Relaxed structures: MnPt4PdAs

In MnPt4PdAs, one Mn atom in 4 was replaced by Cr, Mo or Re. All runs used one cell of 28 atoms, in which the atoms and the lattice relaxed.

MnPt4PdAs (P4/mmm), spin-polarized, relaxed in PBEsol:
{"group": "P4/mmm", "cell": {"a": 3.925, "c": 6.991}, "sites": [["As", "1d", 0.5, 0.5, 0.5], ["Mn", "1a", 0, 0, 0], ["Pd", "1c", 0.5, 0.5, 0], ["Pt", "4i", 0, 0.5, 0.2754]]}

Cr substituting for Mn in MnPt4PdAs (P4/mmm), 1 in 4, spin-polarized, relaxed in PBEsol:
{"group": "I4/mmm", "cell": {"a": 7.852, "c": 13.966}, "sites": [["As", "8f", 0.25, 0.25, 0.25], ["Cr", "2a", 0, 0, 0], ["Mn", "2b", 0, 0, 0.5], ["Mn", "4c", 0, 0.5, 0], ["Pd", "8h", 0.2498, 0.2498, 0.5], ["Pt", "16n", 0, 0.2484, 0.1369], ["Pt", "16n", 0, 0.2505, 0.3618]]}

Cr substituting for Mn in MnPt4PdAs (P4/mmm), 1 in 4, spin-polarized, relaxed in r2SCAN:
{"group": "I4/mmm", "cell": {"a": 7.901, "c": 14.111}, "sites": [["As", "8f", 0.25, 0.25, 0.25], ["Cr", "2a", 0, 0, 0], ["Mn", "2b", 0, 0, 0.5], ["Mn", "4c", 0, 0.5, 0], ["Pd", "8h", 0.249, 0.249, 0.5], ["Pt", "16n", 0, 0.2483, 0.1378], ["Pt", "16n", 0, 0.2506, 0.3606]]}

Mo substituting for Mn in MnPt4PdAs (P4/mmm), 1 in 4, spin-polarized, relaxed in PBEsol:
{"group": "I4/mmm", "cell": {"a": 7.878, "c": 13.968}, "sites": [["As", "8f", 0.25, 0.25, 0.25], ["Mn", "2b", 0, 0, 0.5], ["Mn", "4c", 0, 0.5, 0], ["Mo", "2a", 0, 0, 0], ["Pd", "8h", 0.2488, 0.2488, 0], ["Pt", "16n", 0, 0.2478, 0.1363], ["Pt", "16n", 0, 0.2506, 0.3615]]}

Mo substituting for Mn in MnPt4PdAs (P4/mmm), 1 in 4, spin-polarized, relaxed in r2SCAN:
{"group": "I4/mmm", "cell": {"a": 7.937, "c": 14.035}, "sites": [["As", "8f", 0.25, 0.25, 0.25], ["Mn", "2b", 0, 0, 0.5], ["Mn", "4c", 0, 0.5, 0], ["Mo", "2a", 0, 0, 0], ["Pd", "8h", 0.2486, 0.2486, 0], ["Pt", "16n", 0, 0.247, 0.1369], ["Pt", "16n", 0, 0.2508, 0.3603]]}

Re substituting for Mn in MnPt4PdAs (P4/mmm), 1 in 4, spin-polarized, relaxed in PBEsol:
{"group": "I4/mmm", "cell": {"a": 7.864, "c": 14.007}, "sites": [["As", "8f", 0.25, 0.25, 0.25], ["Mn", "2b", 0, 0, 0.5], ["Mn", "4c", 0, 0.5, 0], ["Pd", "8h", 0.249, 0.249, 0], ["Pt", "16n", 0, 0.2472, 0.1357], ["Pt", "16n", 0, 0.2506, 0.3615], ["Re", "2a", 0, 0, 0]]}

Re substituting for Mn in MnPt4PdAs (P4/mmm), 1 in 4, spin-polarized, relaxed in r2SCAN:
{"group": "I4/mmm", "cell": {"a": 7.936, "c": 14.037}, "sites": [["As", "8f", 0.25, 0.25, 0.25], ["Mn", "2b", 0, 0, 0.5], ["Mn", "4c", 0, 0.5, 0], ["Pd", "8h", 0.2496, 0.2496, 0], ["Pt", "16n", 0, 0.2466, 0.1366], ["Pt", "16n", 0, 0.251, 0.3601], ["Re", "2a", 0, 0, 0]]}
